Relaxed structures: Zr4NO

The N and O atoms of Zr4NO were arranged in different patterns on the sites that they share. All patterns used one cell of 24 atoms with 8 of these sites, and the atoms and the lattice relaxed.

Zr4NO (P-421m), relaxed in r2SCAN (VASP):
{"group": "P-42_1m", "cell": {"a": 5.406, "c": 6.6}, "sites": [["N", "2c", 0, 0.5, 0.3737], ["O", "2c", 0, 0.5, 0.8761], ["Zr", "4e", 0.206, 0.294, 0.1284], ["Zr", "4e", 0.2073, 0.2927, 0.6221]]}

Zr4NO (P-421m), relaxed in PBEsol (VASP):
{"group": "P-42_1m", "cell": {"a": 5.362, "c": 6.536}, "sites": [["N", "2c", 0, 0.5, 0.3736], ["O", "2c", 0, 0.5, 0.8763], ["Zr", "4e", 0.2059, 0.2941, 0.128], ["Zr", "4e", 0.207, 0.293, 0.6225]]}

Zr4NO (Cmmm), relaxed in r2SCAN (VASP):
{"group": "Cmmm", "cell": {"a": 7.636, "b": 7.656, "c": 3.3}, "sites": [["N", "2d", 0, 0, 0.5], ["O", "2b", 0, 0.5, 0], ["Zr", "4h", 0.2113, 0.5, 0.5], ["Zr", "4i", 0, 0.2041, 0]]}

Zr4NO (Cmmm), relaxed in PBEsol (VASP):
{"group": "Cmmm", "cell": {"a": 7.568, "b": 7.6, "c": 3.267}, "sites": [["N", "2d", 0, 0, 0.5], ["O", "2b", 0, 0.5, 0], ["Zr", "4h", 0.2106, 0.5, 0.5], ["Zr", "4i", 0, 0.2042, 0]]}

Zr4NO (Pmmm), relaxed in r2SCAN (VASP):
{"group": "Pmmm", "cell": {"a": 3.297, "b": 7.648, "c": 7.653}, "sites": [["N", "1b", 0.5, 0, 0], ["N", "1c", 0, 0, 0.5], ["O", "1e", 0, 0.5, 0], ["O", "1h", 0.5, 0.5, 0.5], ["Zr", "2o", 0.5, 0.2894, 0], ["Zr", "2p", 0.5, 0.2047, 0.5], ["Zr", "2q", 0, 0, 0.2035], ["Zr", "2r", 0, 0.5, 0.2892]]}

Zr4NO (Pmmm), relaxed in PBEsol (VASP):
{"group": "Pmmm", "cell": {"a": 3.266, "b": 7.585, "c": 7.588}, "sites": [["N", "1b", 0.5, 0, 0], ["N", "1c", 0, 0, 0.5], ["O", "1e", 0, 0.5, 0], ["O", "1h", 0.5, 0.5, 0.5], ["Zr", "2o", 0.5, 0.29, 0], ["Zr", "2p", 0.5, 0.2046, 0.5], ["Zr", "2q", 0, 0, 0.2037], ["Zr", "2r", 0, 0.5, 0.2898]]}
